Ti2IrCo2Al (Amm2)

The starting structure is that of TiAl2 (Cmmm), with 1/2 of the Al replaced by Co and 1/4 of the Al replaced by Ir in one ordered arrangement.

How was it computed?
VASP relaxed the cell in PBEsol, with PBE PAW potentials (Al, Ti_sv, Co, Ir), a 450 eV cutoff, Gaussian smearing of 0.1 eV. A copy was also relaxed with the machine-learned potential PET-OMat-S.

Computing times, on virtual CPUs of a shared server
Method | k-points | One run
PBEsol (VASP) | 9×10×10 | 4.7 min on 2 CPUs
PET-OMat-S | n/a | under 1 s on 1 CPU
One run is the wall time to compute the 6-atom cell from scratch, at fixed geometry with those k-points, plus any analysis of its bands, orbitals and charges, which differs between methods.

The density of states is a broadened average over interpolated bands, and can be 20% or more from the value at the Fermi level itself. The properties listed below are for a state with no moment on Co.

Where are the atoms?
data_Ti2IrCo2Al
_symmetry_space_group_name_H-M 'Amm2'
_symmetry_Int_Tables_number 38
_cell_length_a 3.86
_cell_length_b 3.763
_cell_length_c 10.839
_cell_angle_alpha 90
_cell_angle_beta 90
_cell_angle_gamma 90
loop_
_atom_site_label
_atom_site_fract_x
_atom_site_fract_y
_atom_site_fract_z
Al1 0.5 0 0.3367
Ti1 0 0 0.8447
Ti2 0 0 0.1516
Co1 0 0 0.4953
Co2 0.5 0 0.6664
Ir1 0.5 0 0.0053

What does the calculation predict?
Property | Method and value
Formation energy (eV/atom) | PBEsol gives −0.511, PET-OMat-S gives −0.512
Volume per atom (Å³) | PBEsol gives 13.12, PET-OMat-S gives 13.56
Bulk modulus (GPa) | PET-OMat-S gives 175
Density of states at E_F (states/eV per atom) | PBEsol gives 0.75

It has no band gap in PBEsol, and the states at the Fermi level are mainly Co d and Ti d.

What is known of its stability?
At 0 K, PET-OMat-S finds no imaginary vibration in a supercell of 48 atoms.